Relaxed structures: CoRh

In CoRh, every Rh atom was replaced by Mn, Fe or Pt. Each began in the structure of CoRh, and the atoms and the lattice relaxed within its symmetry.

CoRh (Pnma), spin-polarized, relaxed in r2SCAN+rVV10 (our DFT code):
{"group": "Pnma", "cell": {"a": 4.589, "b": 4.189, "c": 5.184}, "sites": [["Co", "4c", 0.0817, 0.25, 0.8752], ["Rh", "4c", 0.097, 0.25, 0.3741]]}

CoRh (Pnma), spin-polarized, relaxed in MS-B86bl (VASP):
{"group": "Pnma", "cell": {"a": 4.519, "b": 4.191, "c": 5.235}, "sites": [["Co", "4c", 0.0768, 0.25, 0.876], ["Rh", "4c", 0.0869, 0.25, 0.3732]]}

CoRh (Pnma), spin-polarized, relaxed in HSE06 (our DFT code):
{"group": "Pnma", "cell": {"a": 4.751, "b": 4.332, "c": 5.161}, "sites": [["Co", "4c", 0.0905, 0.25, 0.8582], ["Rh", "4c", 0.1092, 0.25, 0.3662]]}

CoMn (Pnma), relaxed in r2SCAN (our DFT code):
{"group": "Pnma", "cell": {"a": 4.2, "b": 3.883, "c": 4.942}, "sites": [["Co", "4c", 0.0782, 0.25, 0.8747], ["Mn", "4c", 0.0768, 0.25, 0.3758]]}

CoMn (Pnma), relaxed in r2SCAN+rVV10 (our DFT code):
{"group": "Pnma", "cell": {"a": 4.189, "b": 3.874, "c": 4.928}, "sites": [["Co", "4c", 0.0782, 0.25, 0.8747], ["Mn", "4c", 0.0769, 0.25, 0.3758]]}

CoMn (Pnma), relaxed in HSE06 (our DFT code):
{"group": "Pnma", "cell": {"a": 4.147, "b": 3.862, "c": 4.924}, "sites": [["Co", "4c", 0.0752, 0.25, 0.8741], ["Mn", "4c", 0.0742, 0.25, 0.3778]]}

CoFe (Pnma), spin-polarized, unstable to distortion according to a learned potential, relaxed in r2SCAN (our DFT code):
{"group": "Pnma", "cell": {"a": 4.688, "b": 4.084, "c": 4.813}, "sites": [["Co", "4c", 0.1014, 0.25, 0.8569], ["Fe", "4c", 0.1265, 0.25, 0.3684]]}

CoFe (Pnma), spin-polarized, unstable to distortion according to a learned potential, relaxed in r2SCAN+rVV10 (our DFT code):
{"group": "Pnma", "cell": {"a": 4.668, "b": 4.072, "c": 4.795}, "sites": [["Co", "4c", 0.101, 0.25, 0.8576], ["Fe", "4c", 0.1261, 0.25, 0.3686]]}

CoFe (Pnma), spin-polarized, unstable to distortion according to a learned potential, relaxed in HSE06 (our DFT code):
{"group": "Pnma", "cell": {"a": 4.799, "b": 4.147, "c": 4.885}, "sites": [["Co", "4c", 0.1049, 0.25, 0.8517], ["Fe", "4c", 0.1306, 0.25, 0.3618]]}

CoPt (Pnma), spin-polarized, relaxed in PBEsol (our DFT code):
{"group": "Pnma", "cell": {"a": 4.624, "b": 4.26, "c": 5.269}, "sites": [["Co", "4c", 0.0792, 0.25, 0.8745], ["Pt", "4c", 0.0963, 0.25, 0.3756]]}

CoPt (Pnma), spin-polarized, relaxed in r2SCAN+rVV10 (our DFT code):
{"group": "Pnma", "cell": {"a": 4.618, "b": 4.28, "c": 5.342}, "sites": [["Co", "4c", 0.0728, 0.25, 0.8747], ["Pt", "4c", 0.0924, 0.25, 0.3745]]}

CoPt (Pnma), spin-polarized, relaxed in MS-B86bl (VASP):
{"group": "Pnma", "cell": {"a": 4.59, "b": 4.293, "c": 5.355}, "sites": [["Co", "4c", 0.0739, 0.25, 0.8748], ["Pt", "4c", 0.089, 0.25, 0.3743]]}

CoPt (Pnma), spin-polarized, relaxed in HSE06 (our DFT code):
{"group": "Pnma", "cell": {"a": 4.748, "b": 4.411, "c": 5.413}, "sites": [["Co", "4c", 0.0812, 0.25, 0.8754], ["Pt", "4c", 0.0921, 0.25, 0.3758]]}

CoFe (Pnma), held on the lattice of CoRh, spin-polarized, relaxed in r2SCAN (our DFT code):
{"group": "Pnma", "cell": {"a": 4.605, "b": 4.202, "c": 5.201}, "sites": [["Co", "4c", 0.0949, 0.25, 0.8441], ["Fe", "4c", 0.1264, 0.25, 0.3695]]}

CoFe (Pnma), held on the lattice of CoRh, spin-polarized, relaxed in PBEsol (our DFT code):
{"group": "Pnma", "cell": {"a": 4.502, "b": 4.161, "c": 5.172}, "sites": [["Co", "4c", 0.0917, 0.25, 0.8638], ["Fe", "4c", 0.1218, 0.25, 0.3771]]}

CoFe (Pnma), held on the lattice of CoRh, spin-polarized, relaxed in r2SCAN+rVV10 (our DFT code):
{"group": "Pnma", "cell": {"a": 4.589, "b": 4.189, "c": 5.184}, "sites": [["Co", "4c", 0.0952, 0.25, 0.8452], ["Fe", "4c", 0.1262, 0.25, 0.3696]]}

CoFe (Pnma), held on the lattice of CoRh, spin-polarized, relaxed in HSE06 (our DFT code):
{"group": "Pnma", "cell": {"a": 4.753, "b": 4.33, "c": 5.161}, "sites": [["Co", "4c", 0.1009, 0.25, 0.8431], ["Fe", "4c", 0.1259, 0.25, 0.3633]]}
